Relaxed structures: HfSi

Films of HfSi with (100) faces were cut to different thicknesses. Each has the bulk's composition, and bare surfaces. The in-plane lattice was held at the bulk's, and all atoms relaxed.

The (100) surface of HfSi (Pnma), 3.5 Å film, relaxed in PBE (GPAW):
4
Lattice="3.7971 0 0 0 5.2535 0 0 0 15.4283" pbc="T T F"
Hf 0.949 0.58 6.741
Si 0.949 3.26 7.225
Si 2.848 1.993 8.203
Hf 2.848 4.673 8.688

The (100) surface of HfSi (Pnma), 10.4 Å film, relaxed in PBE (GPAW):
12
Lattice="3.7971 0 0 0 5.2535 0 0 0 22.3411" pbc="T T F"
Hf 0.949 0.586 6.814
Si 0.949 3.266 7.219
Si 2.848 1.936 7.995
Hf 2.848 4.604 8.933
Hf 0.949 1.964 9.94
Si 0.949 4.527 10.877
Si 2.848 0.726 11.464
Hf 2.848 3.29 12.401
Hf 0.949 0.649 13.408
Si 0.949 3.317 14.346
Si 2.848 1.987 15.122
Hf 2.848 4.667 15.527
